Hf3Fe (P4/mmm)

Hf3Fe was built from Zr3Fe (Cmcm) by replacing Zr by Hf, then relaxing it anew from a structure of space group P4/mmm.

How was it computed?
Structure relaxed by r2SCAN in the program VASP. Also run on that structure: LDA+SOC (VASP). Relaxed separately: PBEsol (VASP) and the machine-learned potential MACE-MPA-0.

Computing times, on virtual CPUs of a shared Intel Xeon server
Method | k-points | One run
r2SCAN (VASP) | 11×11×5 | not given
r2SCAN (GPAW) | 11×11×5 | 1.7 min on 8 CPUs
PBEsol (VASP) | 11×11×5 | not given
LDA+SOC (VASP) | 11×11×5 | not given
LAK (VASP) | 11×11×5 | not given
MS0 (VASP) | 11×11×5 | not given
MACE-MPA-0 | n/a | under 1 s on 1 CPU
One run is the wall time to compute the 4-atom cell from scratch, at fixed geometry with those k-points, plus any analysis of its bands, orbitals and charges, which differs between methods.

r2SCAN tends to overstate a metal's moments. The Fermi velocity is from interpolated bands, which at times puts it 10 to 20% too low. The density of states is a broadened average over interpolated bands, and can be 20% or more from the value at the Fermi level itself. Bulk Hf3Fe (P4/mmm) was computed with parallel spins. At its relaxed geometry under PBEsol, the lower of two antiparallel starts ends within 15 meV per magnetic atom, so the true order is left open. That test may not hold for r2SCAN, which finds much larger moments.

Where are the atoms?
The crystal is tetragonal, P4/mmm (No. 123), with a = 3.204 Å, c = 7.357 Å. Its sites are Fe 1b (0, 0, 1/2); Hf 1a (0, 0, 0), 2h (1/2, 1/2, 0.293).

What is known of its stability?
At 0 K, MACE-MPA-0 finds no imaginary vibration in a supercell of 64 atoms.

What does the calculation predict?
Formation energy (eV/atom): r2SCAN gives −0.023, PBEsol gives −0.125, MACE-MPA-0 gives −0.108
Spin moment per atom (μB): r2SCAN gives 0.15, PBEsol gives 0.05, LDA+SOC gives 0.06
Volume per atom (Å³): r2SCAN gives 18.88, PBEsol gives 17.99, MACE-MPA-0 gives 18.70
Bulk modulus (GPa): MACE-MPA-0 gives 108
Density of states at E_F (states/eV per atom): r2SCAN gives 0.96, PBEsol gives 1.13, LDA+SOC gives 1.23
Mean Fermi velocity (10⁵ m/s): r2SCAN gives 3.2, PBEsol gives 3.0

It has no band gap in r2SCAN, and the states at the Fermi level are mainly Hf d and Fe d.